Relaxed structures: Al2PAs

One point defect at a time was put into Al2PAs: P-on-Al antisite (site 3 of 6); Al vacancy (site 5 of 6); As vacancy (site 2 of 3). The perfect cell has 48 atoms. Its lattice was held, and the atoms relaxed.

A neutral P-on-Al antisite (site 3 of 6) in Al2PAs (P3m1), 48-atom cell, relaxed in r2SCAN:
{"group": "P3m1", "cell": {"a": 7.87, "c": 19.422}, "sites": [["Al", "1a", 0, 0, 0.0034], ["Al", "1a", 0, 0, 0.3376], ["Al", "1c", "2/3", "1/3", 0.166], ["Al", "1c", "2/3", "1/3", 0.4983], ["Al", "1c", "2/3", "1/3", 0.8331], ["Al", "3d", 0.0002, 0.5001, 0.3367], ["Al", "3d", 0.1664, 0.3328, 0.1657], ["Al", "3d", 0.1665, 0.3331, 0.4988], ["Al", "3d", 0.1675, 0.3351, 0.8332], ["Al", "3d", 0.5002, 0.0003, 0.0043], ["Al", "3d", 0.5013, 0.0027, 0.6601], ["As", "1a", 0, 0, 0.2106], ["As", "1a", 0, 0, 0.8762], ["As", "1c", "2/3", "1/3", 0.7063], ["As", "3d", 0.0002, 0.5001, 0.2101], ["As", "3d", 0.1708, 0.3415, 0.7066], ["As", "3d", 0.5003, 0.0007, 0.8775], ["P", "1a", 0, 0, 0.5366], ["P", "1a", 0, 0, 0.6619], ["P", "1c", "2/3", "1/3", 0.0435], ["P", "1c", "2/3", "1/3", 0.3758], ["P", "3d", 0.1665, 0.333, 0.043], ["P", "3d", 0.1669, 0.3337, 0.376], ["P", "3d", 0.5001, 0.0002, 0.5381]]}

A neutral P-on-Al antisite (site 3 of 6) in Al2PAs (P3m1), 48-atom cell, relaxed in PBEsol:
{"group": "P3m1", "cell": {"a": 7.862, "c": 19.388}, "sites": [["Al", "1a", 0, 0, 0.0029], ["Al", "1a", 0, 0, 0.3374], ["Al", "1c", "2/3", "1/3", 0.1664], ["Al", "1c", "2/3", "1/3", 0.4977], ["Al", "1c", "2/3", "1/3", 0.8337], ["Al", "3d", 0.0011, 0.5006, 0.3381], ["Al", "3d", 0.1665, 0.333, 0.1657], ["Al", "3d", 0.1667, 0.3333, 0.5013], ["Al", "3d", 0.1674, 0.3348, 0.8311], ["Al", "3d", 0.5001, 0.0001, 0.0041], ["Al", "3d", 0.5033, 0.0067, 0.6589], ["As", "1a", 0, 0, 0.2106], ["As", "1a", 0, 0, 0.875], ["As", "1c", "2/3", "1/3", 0.7071], ["As", "3d", 0.0008, 0.5004, 0.211], ["As", "3d", 0.0008, 0.5004, 0.8767], ["As", "3d", 0.17, 0.3399, 0.7031], ["P", "1a", 0, 0, 0.5439], ["P", "1a", 0, 0, 0.6613], ["P", "1c", "2/3", "1/3", 0.0435], ["P", "1c", "2/3", "1/3", 0.3755], ["P", "3d", 0.1658, 0.3316, 0.3779], ["P", "3d", 0.1664, 0.3327, 0.0428], ["P", "3d", 0.5011, 0.0023, 0.5376]]}

A neutral Al vacancy (site 5 of 6) in Al2PAs (P3m1), 48-atom cell, spin-polarized, relaxed in r2SCAN:
{"group": "P3m1", "cell": {"a": 7.87, "c": 19.422}, "sites": [["Al", "1a", 0, 0, 0.0035], ["Al", "1a", 0, 0, 0.6589], ["Al", "1c", "2/3", "1/3", 0.1639], ["Al", "1c", "2/3", "1/3", 0.4993], ["Al", "1c", "2/3", "1/3", 0.8338], ["Al", "3d", 0.0012, 0.5006, 0.0043], ["Al", "3d", 0.159, 0.3181, 0.1666], ["Al", "3d", 0.1665, 0.3329, 0.8322], ["Al", "3d", 0.1691, 0.3381, 0.4988], ["Al", "3d", 0.5006, 0.0012, 0.6619], ["Al", "3d", 0.503, 0.006, 0.3326], ["As", "1a", 0, 0, 0.2247], ["As", "1a", 0, 0, 0.8767], ["As", "1c", "2/3", "1/3", 0.7074], ["As", "3d", 0.001, 0.5005, 0.8772], ["As", "3d", 0.0012, 0.5006, 0.2072], ["As", "3d", 0.1661, 0.3322, 0.7055], ["P", "1a", 0, 0, 0.5354], ["P", "1c", "2/3", "1/3", 0.0417], ["P", "1c", "2/3", "1/3", 0.3763], ["P", "3d", 0.1659, 0.3319, 0.0434], ["P", "3d", 0.1824, 0.3647, 0.3775], ["P", "3d", 0.5009, 0.0017, 0.5398]]}

A neutral Al vacancy (site 5 of 6) in Al2PAs (P3m1), 48-atom cell, spin-polarized, relaxed in PBEsol:
{"group": "P3m1", "cell": {"a": 7.862, "c": 19.388}, "sites": [["Al", "1a", 0, 0, 0.0036], ["Al", "1a", 0, 0, 0.6585], ["Al", "1c", "2/3", "1/3", 0.1642], ["Al", "1c", "2/3", "1/3", 0.4988], ["Al", "1c", "2/3", "1/3", 0.834], ["Al", "3d", 0.0015, 0.5007, 0.0056], ["Al", "3d", 0.1592, 0.3184, 0.1684], ["Al", "3d", 0.1668, 0.3335, 0.8322], ["Al", "3d", 0.1682, 0.3363, 0.4968], ["Al", "3d", 0.5005, 0.001, 0.6607], ["Al", "3d", 0.5024, 0.0048, 0.3333], ["As", "1a", 0, 0, 0.2297], ["As", "1a", 0, 0, 0.8767], ["As", "1c", "2/3", "1/3", 0.7069], ["As", "3d", 0.0005, 0.5003, 0.2077], ["As", "3d", 0.0013, 0.5006, 0.878], ["As", "3d", 0.1663, 0.3326, 0.7052], ["P", "1a", 0, 0, 0.5352], ["P", "1c", "2/3", "1/3", 0.0419], ["P", "1c", "2/3", "1/3", 0.376], ["P", "3d", 0.1653, 0.3306, 0.0448], ["P", "3d", 0.1758, 0.3516, 0.3747], ["P", "3d", 0.5004, 0.0007, 0.5382]]}

A neutral As vacancy (site 2 of 3) in Al2PAs (P3m1), 48-atom cell, spin-polarized, relaxed in r2SCAN:
{"group": "P3m1", "cell": {"a": 7.87, "c": 19.422}, "sites": [["Al", "1a", 0, 0, 0.1657], ["Al", "1a", 0, 0, 0.4999], ["Al", "1a", 0, 0, 0.8117], ["Al", "1b", "1/3", "2/3", 0.0033], ["Al", "1b", "1/3", "2/3", 0.3382], ["Al", "1b", "1/3", "2/3", 0.662], ["Al", "3d", 0.0001, 0.5001, 0.8329], ["Al", "3d", 0.3196, 0.1598, 0.6671], ["Al", "3d", 0.3295, 0.1648, 0.0003], ["Al", "3d", 0.3343, 0.1671, 0.3378], ["Al", "3d", 0.5004, 0.0008, 0.1643], ["Al", "3d", 0.5006, 0.0012, 0.5024], ["As", "1b", "1/3", "2/3", 0.2097], ["As", "1b", "1/3", "2/3", 0.8772], ["As", "3d", 0.0014, 0.5007, 0.7068], ["As", "3d", 0.3232, 0.1616, 0.8717], ["As", "3d", 0.334, 0.167, 0.2103], ["P", "1a", 0, 0, 0.0426], ["P", "1a", 0, 0, 0.3769], ["P", "1b", "1/3", "2/3", 0.5398], ["P", "3d", 0.3298, 0.1649, 0.5431], ["P", "3d", 0.5002, 0.0004, 0.3785], ["P", "3d", 0.501, 0.0019, 0.0407]]}

A neutral As vacancy (site 2 of 3) in Al2PAs (P3m1), 48-atom cell, spin-polarized, relaxed in PBEsol:
{"group": "P3m1", "cell": {"a": 7.862, "c": 19.388}, "sites": [["Al", "1a", 0, 0, 0.1659], ["Al", "1a", 0, 0, 0.4998], ["Al", "1a", 0, 0, 0.8061], ["Al", "1b", "1/3", "2/3", 0.0035], ["Al", "1b", "1/3", "2/3", 0.3387], ["Al", "1b", "1/3", "2/3", 0.6621], ["Al", "3d", 0.3157, 0.1579, 0.6682], ["Al", "3d", 0.3284, 0.1642, 0.9996], ["Al", "3d", 0.3347, 0.1674, 0.3382], ["Al", "3d", 0.5002, 0.0004, 0.8333], ["Al", "3d", 0.5005, 0.001, 0.1638], ["Al", "3d", 0.5008, 0.0016, 0.5032], ["As", "1b", "1/3", "2/3", 0.2097], ["As", "1b", "1/3", "2/3", 0.8774], ["As", "3d", 0.001, 0.5005, 0.707], ["As", "3d", 0.3192, 0.1596, 0.8706], ["As", "3d", 0.3344, 0.1672, 0.2104], ["P", "1a", 0, 0, 0.0428], ["P", "1a", 0, 0, 0.3768], ["P", "1b", "1/3", "2/3", 0.5398], ["P", "3d", 0.3288, 0.1644, 0.5438], ["P", "3d", 0.5002, 0.0005, 0.3791], ["P", "3d", 0.5013, 0.0026, 0.04]]}
